Relaxed structures: Cs2US4

In Cs2US4, one U atom in 5 was replaced by V, Nb or Ta. All runs used one cell of 35 atoms, in which the atoms and the lattice relaxed.

Cs2US4 (I4/mmm), relaxed in PBEsol (our DFT code):
{"group": "I4/mmm", "cell": {"a": 5.162, "c": 17.093}, "sites": [["Cs", "4e", 0, 0, 0.3519], ["S", "4c", 0, 0.5, 0], ["S", "4e", 0, 0, 0.1426], ["U", "2a", 0, 0, 0]]}

V substituting for U in Cs2US4 (I4/mmm), 1 in 5, spin-polarized, relaxed in PBEsol (our DFT code):
35
Lattice="5.277 10.0722 0 10.4825 -5.0004 0 -2.6028 7.5363 -8.4841" pbc="T T T"
S 7.898 2.338 -6.374
S 7.887 7.419 -6.054
S 2.713 7.612 -6.052
S 2.636 12.751 -6.052
Cs 5.261 4.891 -6.033
Cs 0.061 5.074 -5.965
Cs 10.563 5.082 -5.961
Cs 10.432 10.146 -6.017
S 7.771 12.569 -6.023
Cs 5.279 10.078 -5.923
Cs 7.882 2.542 -2.573
Cs 2.683 2.546 -2.535
S 10.374 5.033 -2.473
Cs 13.141 7.427 -2.463
Cs 2.552 7.61 -2.479
Cs 7.941 7.61 -2.531
S 10.489 -0.117 -2.442
S 5.316 0.076 -2.444
S 5.238 5.215 -2.444
S 5.295 9.875 -2.122
S 10.53 -2.705 -0.006
S 5.176 -2.435 -0.006
S 7.908 -0.065 -0.006
U 10.523 -0.104 -0.006
V 0.551 0.09 -0.006
S 2.7 0.073 -0.006
U 5.356 0.076 -0.006
S 13.108 0.065 -0.006
S 10.391 2.424 -0.006
S 5.269 2.638 -0.006
U 10.426 5.03 -0.006
S 12.846 5.034 -0.006
S 7.803 5.092 -0.006
U 5.246 5.239 -0.006
S 5.247 7.817 -0.006

V substituting for U in Cs2US4 (I4/mmm), 1 in 5, spin-polarized, relaxed in HSE06 (VASP):
35
Lattice="5.3667 10.1628 0 10.6622 -5.0461 0 -2.6478 7.6044 -8.5588" pbc="T T T"
S 8.039 2.347 -6.483
S 8.04 7.499 -6.166
S 2.783 7.671 -6.164
S 2.669 12.901 -6.169
Cs 5.373 4.905 -6.125
Cs 10.587 10.256 -6.097
S 7.862 12.689 -6.118
Cs 0.07 5.131 -6.017
Cs 10.744 5.126 -6.018
Cs 5.378 10.16 -5.995
Cs 2.729 2.567 -2.553
Cs 8.026 2.556 -2.576
Cs 8.084 7.689 -2.553
S 10.51 5.084 -2.452
Cs 2.572 7.697 -2.474
S 10.688 -0.106 -2.405
S 5.431 0.067 -2.407
S 5.317 5.296 -2.401
Cs 13.388 7.463 -2.446
S 5.391 9.951 -2.088
S 10.783 -2.725 -0.006
S 5.234 -2.438 -0.006
S 8.054 -0.091 -0.006
U 10.72 -0.092 -0.006
V 0.626 0.108 -0.006
S 2.75 0.075 -0.006
U 5.497 0.059 -0.006
S 13.338 0.066 -0.006
S 10.54 2.433 -0.006
S 5.372 2.644 -0.006
S 7.902 5.144 -0.006
U 10.543 5.076 -0.006
S 12.93 5.07 -0.006
U 5.328 5.253 -0.006
S 5.367 7.888 -0.006

Nb substituting for U in Cs2US4 (I4/mmm), 1 in 5, spin-polarized, relaxed in PBEsol (our DFT code):
{"group": "I4/m", "cell": {"a": 11.42, "c": 17.099}, "sites": [["Cs", "4e", 0, 0, 0.3491], ["Cs", "16i", 0.0979, 0.7035, 0.1484], ["Nb", "2a", 0, 0, 0], ["S", "4c", 0, 0.5, 0], ["S", "4e", 0, 0, 0.1378], ["S", "8h", 0.0974, 0.2015, 0.5], ["S", "8h", 0.0983, 0.1945, 0], ["S", "16i", 0.1018, 0.7002, 0.357], ["U", "8h", 0.1062, 0.6987, 0.5]]}

Nb substituting for U in Cs2US4 (I4/mmm), 1 in 5, spin-polarized, relaxed in HSE06 (VASP):
{"group": "I4/m", "cell": {"a": 11.513, "c": 17.274}, "sites": [["Cs", "4e", 0, 0, 0.3504], ["Cs", "16i", 0.0982, 0.7029, 0.1476], ["Nb", "2a", 0, 0, 0], ["S", "4c", 0, 0.5, 0], ["S", "4e", 0, 0, 0.1361], ["S", "8h", 0.0975, 0.1945, 0], ["S", "8h", 0.098, 0.2021, 0.5], ["S", "16i", 0.1031, 0.6997, 0.3604], ["U", "8h", 0.1055, 0.6988, 0.5]]}

Ta substituting for U in Cs2US4 (I4/mmm), 1 in 5, spin-polarized, relaxed in PBEsol (our DFT code):
{"group": "I4/m", "cell": {"a": 11.412, "c": 17.104}, "sites": [["Cs", "4e", 0, 0, 0.3489], ["Cs", "16i", 0.0979, 0.7034, 0.1486], ["S", "4c", 0, 0.5, 0], ["S", "4e", 0, 0, 0.138], ["S", "8h", 0.0973, 0.2016, 0.5], ["S", "8h", 0.0978, 0.1935, 0], ["S", "16i", 0.1022, 0.7001, 0.3571], ["Ta", "2a", 0, 0, 0], ["U", "8h", 0.1066, 0.6987, 0.5]]}

Ta substituting for U in Cs2US4 (I4/mmm), 1 in 5, spin-polarized, relaxed in HSE06 (VASP):
{"group": "I4/m", "cell": {"a": 11.506, "c": 17.285}, "sites": [["Cs", "4e", 0, 0, 0.3504], ["Cs", "16i", 0.0981, 0.7033, 0.1477], ["S", "4c", 0, 0.5, 0], ["S", "4e", 0, 0, 0.1366], ["S", "8h", 0.0972, 0.1936, 0], ["S", "8h", 0.098, 0.202, 0.5], ["S", "16i", 0.1031, 0.6995, 0.3606], ["Ta", "2a", 0, 0, 0], ["U", "8h", 0.1058, 0.6988, 0.5]]}
